Relaxed structures: BaSrPtSi

Films of BaSrPtSi with (11-20) faces were cut to different thicknesses. Each has the bulk's composition, and bare surfaces. Indices refer to the conventional cell of the ordered crystal (R3m). The in-plane lattice was held at the bulk's, and all atoms relaxed.

BaSrPtSi (R3m), relaxed in PBEsol:
{"group": "R3m", "cell": {"a": 4.284, "c": 25.331}, "sites": [["Ba", "3a", 0, 0, 0.998], ["Pt", "3a", 0, 0, 0.5794], ["Si", "3a", 0, 0, 0.2462], ["Sr", "3a", 0, 0, 0.8342]]}

The (11-20) surface of BaSrPtSi (R3m), 4.3 Å film, relaxed in r2SCAN:
8
Lattice="9.0046 0.0256 0 -2.0989 7.1933 0 0 0 15.1359" pbc="T T F"
Ba 7.809 3.42 6.233
Si 5.045 5.634 6.301
Sr 3.922 2.316 6.505
Pt 6.519 0.632 6.985
Pt 5.469 4.228 8.151
Sr 2.873 5.912 8.631
Si 6.094 2.037 8.834
Ba 6.759 7.016 8.903

The (11-20) surface of BaSrPtSi (R3m), 4.3 Å film, relaxed in PBEsol:
8
Lattice="8.7984 -0.0093 0 -2.0785 7.1234 0 0 0 15.1359" pbc="T T F"
Ba 7.61 3.367 6.263
Si 4.91 5.523 6.295
Sr 3.827 2.29 6.498
Pt 6.368 0.602 6.945
Pt 5.328 4.163 8.191
Sr 2.788 5.851 8.638
Si 5.949 1.962 8.841
Ba 6.571 6.928 8.873

The (11-20) surface of BaSrPtSi (R3m), 6.4 Å film, relaxed in r2SCAN:
12
Lattice="9.0046 0.0256 0 -2.0989 7.1933 0 0 0 17.2719" pbc="T T F"
Ba 7.711 3.505 6.152
Sr 3.951 2.428 6.457
Si 5.028 5.423 6.521
Pt 6.518 0.537 6.808
Ba 0.071 0.023 8.636
Si 6.21 1.962 8.636
Pt 5.496 4.239 8.636
Sr 2.688 5.967 8.636
Pt 6.518 0.537 10.464
Sr 3.951 2.428 10.815
Si 5.028 5.423 10.751
Ba 7.711 3.505 11.12

The (11-20) surface of BaSrPtSi (R3m), 6.4 Å film, relaxed in PBEsol:
12
Lattice="8.7984 -0.0093 0 -2.0785 7.1234 0 0 0 17.2719" pbc="T T F"
Ba 7.519 3.445 6.18
Sr 3.85 2.381 6.467
Si 4.892 5.337 6.483
Pt 6.369 0.511 6.793
Ba 0.049 0.008 8.636
Si 6.072 1.918 8.636
Pt 5.344 4.185 8.636
Sr 2.619 5.894 8.636
Pt 6.369 0.511 10.479
Sr 3.85 2.381 10.805
Si 4.892 5.337 10.789
Ba 7.519 3.445 11.092

The (11-20) surface of BaSrPtSi (R3m), 8.5 Å film, relaxed in r2SCAN:
16
Lattice="9.0046 0.0256 0 -2.0989 7.1933 0 0 0 19.4078" pbc="T T F"
Ba 7.713 3.406 6.19
Sr 3.913 2.416 6.536
Si 5.096 5.449 6.519
Pt 6.499 0.528 6.837
Ba 0.077 0.062 8.603
Pt 5.479 4.264 8.573
Sr 2.692 5.987 8.618
Si 6.115 1.865 8.741
Si 5.065 5.462 10.667
Pt 6.529 0.667 10.835
Sr 3.742 2.391 10.789
Ba -0.973 3.658 10.805
Pt 5.45 4.124 12.571
Si 6.146 1.852 12.889
Sr 2.863 6.013 12.872
Ba 6.664 7.003 13.217

The (11-20) surface of BaSrPtSi (R3m), 8.5 Å film, relaxed in PBEsol:
16
Lattice="8.7984 -0.0093 0 -2.0785 7.1234 0 0 0 19.4078" pbc="T T F"
Ba 7.523 3.36 6.227
Sr 3.821 2.363 6.532
Si 4.954 5.351 6.494
Pt 6.347 0.495 6.805
Ba 0.049 0.049 8.599
Pt 5.338 4.204 8.592
Sr 2.623 5.922 8.631
Si 5.979 1.828 8.723
Si 4.94 5.389 10.684
Pt 6.377 0.642 10.816
Sr 3.662 2.361 10.777
Ba -0.991 3.611 10.809
Pt 5.308 4.056 12.603
Si 5.993 1.79 12.914
Sr 2.781 5.925 12.876
Ba 6.483 6.921 13.181

The (11-20) surface of BaSrPtSi (R3m), 10.7 Å film, relaxed in r2SCAN:
20
Lattice="9.0046 0.0256 0 -2.0989 7.1933 0 0 0 21.5438" pbc="T T F"
Ba 7.672 3.397 6.107
Sr 3.907 2.421 6.505
Si 5.058 5.444 6.451
Pt 6.476 0.533 6.816
Pt 5.478 4.21 8.502
Ba -2.063 7.187 8.567
Si 6.145 1.88 8.729
Sr 2.756 5.981 8.659
Pt 6.525 0.644 10.772
Sr 3.807 2.488 10.772
Ba -1.032 3.674 10.772
Si 5.104 5.404 10.772
Si 6.145 1.88 12.815
Sr 2.756 5.981 12.885
Pt 5.478 4.21 13.042
Ba -2.063 7.187 12.976
Pt 6.476 0.533 14.728
Sr 3.907 2.421 15.039
Si 5.058 5.444 15.092
Ba 7.672 3.397 15.436

The (11-20) surface of BaSrPtSi (R3m), 10.7 Å film, relaxed in PBEsol:
20
Lattice="8.7984 -0.0093 0 -2.0785 7.1234 0 0 0 21.5438" pbc="T T F"
Ba 7.491 3.351 6.167
Si 4.919 5.36 6.447
Sr 3.805 2.367 6.52
Pt 6.326 0.507 6.805
Pt 5.334 4.152 8.519
Ba -2.053 7.113 8.584
Si 6.006 1.834 8.732
Sr 2.667 5.905 8.671
Pt 6.375 0.605 10.772
Sr 3.705 2.439 10.772
Ba -1.024 3.634 10.772
Si 4.976 5.326 10.772
Si 6.006 1.834 12.812
Sr 2.667 5.905 12.873
Pt 5.334 4.152 13.025
Ba -2.053 7.113 12.96
Pt 6.326 0.507 14.738
Sr 3.805 2.367 15.023
Si 4.919 5.36 15.097
Ba 7.491 3.351 15.377
